Monoclinic LuHOSe from first principles

The starting structure is a calculated one, made by putting other elements into a structure from the Materials Project or the Crystallography Open Database and relaxing it with the learned potential PET-OMat.

The geometry is from r2SCAN (VASP, 520 eV cutoff) under symmetry constraints. Single-point runs followed with the hybrid HSE06 (VASP). Values from PBEsol (VASP) and the machine-learned potential SevenNet-0 follow a separate relaxation.

Computing times, on virtual CPUs of a shared Intel Xeon server
Method | k-points | One run
r2SCAN (VASP) | 5×6×4 | 5.7 min on 1 CPU
PBEsol (VASP) | 5×6×4 | 2.3 min on 1 CPU
HSE06 (VASP) | 3×4×3 | 3.9 min on 16 CPUs
HSE12s (VASP) | 3×4×3 | 4.9 min on 16 CPUs
SevenNet-0 | n/a | under 1 s on 1 CPU
One run is the wall time to compute the 8-atom cell from scratch, at fixed geometry with those k-points, plus any analysis of its bands, orbitals and charges, which differs between methods. Semilocal runs correct the energies, forces and stresses of HSE06 (VASP) and HSE12s (VASP) for a coarse k-mesh, and a single run's time leaves them out.

The HSE06 k-mesh is coarse, which can put its gap about 0.05 eV off.

data_LuHOSe
_symmetry_space_group_name_H-M 'P21/m'
_symmetry_Int_Tables_number 11
_cell_length_a 5.602
_cell_length_b 3.929
_cell_length_c 6.337
_cell_angle_alpha 90
_cell_angle_beta 114.22
_cell_angle_gamma 90
loop_
_atom_site_label
_atom_site_fract_x
_atom_site_fract_y
_atom_site_fract_z
H1 0.3469 0.25 0.1063
O1 0.1683 0.25 0.0958
Se1 0.3135 0.25 0.6461
Lu1 0.1456 0.75 0.2787

Lu has 3 O at 2.30 to 2.31 and 4 Se at 2.80 to 2.89 Å; H has 1 O at 0.98 and 3 Se at 2.74 to 2.85 Å.

Property | r2SCAN | HSE06 | PBEsol | SevenNet-0
Band gap (eV) | 2.60 | 3.18 | 2.04 | n/a
Formation energy (eV/atom) | −2.133 | n/a | −1.965 | −2.015
Volume per atom (Å³) | 15.90 | n/a | 15.47 | 15.90
Mean static permittivity | n/a | n/a | 14.0 | n/a
Bulk modulus (GPa) | 75 | n/a | 71 | 80
Long-wavelength refractive index | n/a | n/a | 2.42 | n/a

In r2SCAN the gap is indirect; the valence edge is mainly Se p; the conduction edge is mainly Lu d. MS2 in the program VASP has no result, as its relaxation didn't settle in 14 steps.

At 0 K, PBEsol finds no imaginary vibration at the zone centre.